LuAlTa2O8 (Immm)

LuAlTa2O8 was derived from YTaO4 (Cmmm; itself made from HfO2 by substitution) by replacing Y by Al, then replacing 50% of the Al by Lu in an ordered pattern.

How was it computed?
The geometry is from PBEsol (VASP, 520 eV cutoff) under symmetry constraints. Single-point runs followed with the hybrid HSE06@PBE (GPAW). Values from the machine-learned potential SevenNet-0 follow a separate relaxation.

Computing times, on virtual CPUs of a shared server
Method | k-points | One run
PBEsol (VASP) | 6×6×6 | not given
mBJ (VASP) | 6×6×6 | not given
HSE06@PBE (GPAW) | 3×3×3 | 3.8 min on 4 CPUs
SevenNet-0 | n/a | under 1 s on 1 CPU
One run is the wall time to compute the 12-atom cell from scratch, at fixed geometry with those k-points, plus any analysis of its bands, orbitals and charges, which differs between methods.

Where are the atoms?
data_LuAlTa2O8
_symmetry_space_group_name_H-M 'Immm'
_symmetry_Int_Tables_number 71
_cell_length_a 6.199
_cell_length_b 6.508
_cell_length_c 6.865
_cell_angle_alpha 90
_cell_angle_beta 90
_cell_angle_gamma 90
loop_
_atom_site_label
_atom_site_fract_x
_atom_site_fract_y
_atom_site_fract_z
O1 0.2821 0.2005 0
O2 0 0.5 0.1891
O3 0 0 0.314
Lu1 0 0 0
Al1 0.5 0 0
Ta1 0.2483 0 0.5

What does the calculation predict?
Band gap (eV): PBEsol gives 2.47, HSE06@PBE gives 4.48
Formation energy (eV/atom): PBEsol gives −3.089, SevenNet-0 gives −3.076
Volume per atom (Å³): PBEsol gives 11.54, SevenNet-0 gives 11.80
Bulk modulus (GPa): PBEsol gives 199, SevenNet-0 gives 179
Harmonic-mean hole mass (m_e): PBEsol gives 0.91

In PBEsol the gap is direct in this ordered cell; the valence edge is mainly O p and Lu f; the conduction edge is mainly Ta d. mBJ in the program VASP disagrees on the harmonic-mean hole mass, giving 1.53 m_e. All-electron PW91 in the program FLEUR disagrees on the harmonic-mean hole mass, giving 1.31 m_e.

What is known of its stability?
At 0 K, PBEsol finds it unstable, with imaginary vibration at the zone centre (down to 95i cm⁻¹).